Crystal record: Zr5FeSb3 (P63/mcm)

The starting structure is Materials Project mp-1189764.

VASP relaxed the atoms and the lattice in PBE, with PBE PAW potentials (Fe_pv, Zr_sv, Sb), a 520 eV cutoff, Gaussian smearing of 0.1 eV and 4×4×5 k-points along the computed cell's own vectors. The spins are collinear and spin–orbit coupling is left out, so no moment has an orbital part. An atom's moment is the part within a sphere round it, so the atoms' moments needn't add up to the cell's. In a test, such moments on V to Ni lay typically 0.2 to 0.4 μB from measured ordered moments. In a test, a search of spin orders like the one below ended with antiparallel spins for three in four known antiferromagnets, and with parallel ones for seven in eight ferromagnets.

Computing times, on virtual CPUs of a shared Intel Xeon server
Method | k-points | Work | Runs | Total CPU time
PBE (VASP) | 4×4×5 | 1 cell of 18 atoms, relaxed | 4 | 95 min
A total includes any relaxation, mostly from another method's geometry, and further runs for band edges, spin states, other properties or references, whose cells and meshes can differ.

The PBE formation energy is against the pure elements, each relaxed by the same method, and has no fitted corrections. In a test on known compounds, such values lay typically 0.05 eV per atom from measured enthalpies, and over 0.18 in one case of ten. It doesn't show whether the crystal is stable against other compounds.

The crystal is hexagonal, P63/mcm (No. 193), with a = 8.649 Å, c = 5.795 Å. These and the sites are of the conventional cell, and the computed one has 18 atoms.

Element | Site | Position | Spin moment in PBE (μB)
Fe | 2b | 0, 0, 0 | 1.60
Zr | 6g | 0, 0.7443, 1/4 | −0.10
Zr | 4d | 1/3, 2/3, 0 | 0.05
Sb | 6g | 0, 0.3898, 1/4 | 0.02

Property | Method and value
Net spin moment of the 18-atom cell | PBE gives 2.93 μB
Formation energy | PBE gives −0.628 eV/atom
Volume | PBE gives 20.86 Å³ per atom

In PBE the state given has parallel spins, and no gap or one of under 0.1 eV. Its spins started with sizes of 3 μB on Fe. The crystal was first relaxed from a start with parallel spins, and one other pattern of signs was then tried at that geometry. The first state is the one given. The other had antiparallel spins that cancel, and lay 61 meV per atom of Fe above it. An order that wasn't tried may lie lower. The relaxation kept the symmetry of the atoms and their starting spins. Any distortions of under 0.02 Å were then averaged out.